Hexagonal Ru5Ir from first principles

Ru5Ir was built from Ru5Pt (P-62m) by replacing Pt by Ir.

The geometry is from r2SCAN (500 eV cutoff) under symmetry constraints. Values from the hybrid HSE06 follow a separate relaxation.

Computing times, on virtual CPUs of a shared Intel Xeon server
Method | k-points | One run
r2SCAN | 9×9×8 | 85 s on 1 CPU
r2SCAN+SOC | 9×9×8 | 4.1 min on 6 CPUs
HSE06 | 7×7×7 | 2.4 min on 4 CPUs
One run is the wall time to compute the 6-atom cell from scratch, at fixed geometry with those k-points, plus any analysis of its bands, orbitals and charges, which differs between methods.

The plasma energy is the unscreened one, from the bands' slopes on the Fermi surface, which was sampled on a fine grid of its own, and not on the k-mesh. It is not the plasmon's energy, which is shifted by transitions between bands. Among metals that have been measured, Drude fits to optical data mostly come within 10% of such values for simple and noble metals. They are up to about 40% lower for transition metals and their compounds, and lower still for strongly correlated ones. The mean over directions is a root mean square. Spin-orbit coupling can matter with Ir: in tests on metals with 5d elements, it lowered the plasma energy by 5% typically and 17% at most. The resistivity is only the part that phonons cause in a perfect, ordered crystal, by the Boltzmann equation with harmonic phonons and no thermal expansion. In tests, half of 74 compounds measured 1.1 to 2 times r2SCAN's value, or 1.2 to 2.1 times PBEsol's, in part from their defects. A quarter measured more, carbides often several times as much, and a few about a third less than was computed. Spin-orbit coupling is left out, and can matter with Ir: in tests with Ta, W, Re, Ir and Pt, leaving it out put the resistivity 4 to 36% low. The mean over directions is the inverse of the mean conductivity, and is near a polycrystal's value. HSE06 tends to make a metal's bands too wide and its moments too large, so a GGA is often nearer to measurement.

The crystal is hexagonal (P-62m). Its primitive cell in extended XYZ format, in Å:
6
Lattice="4.6946 0 0 -2.3473 4.0657 0 0 0 4.2756" pbc="T T T"
Ru 0 2.71 0
Ru 2.347 1.355 0
Ru 1.574 0 2.138
Ru 1.56 2.702 2.138
Ru -0.787 1.363 2.138
Ir 0 0 0

At 0 K, r2SCAN finds no imaginary vibration in a supercell of 162 atoms.

Property | r2SCAN | HSE06
Formation energy (eV/atom) | −0.040 | −0.039
Volume per atom (Å³) | 13.60 | 13.31
Resistivity from phonons at 300 K (mean over directions), in μΩ cm | 8.6 | n/a
Drude plasma energy (mean over directions), in eV | 7.74 | n/a

It has no band gap in r2SCAN, and the states at the Fermi level are mainly Ru d. It has none in HSE06 either.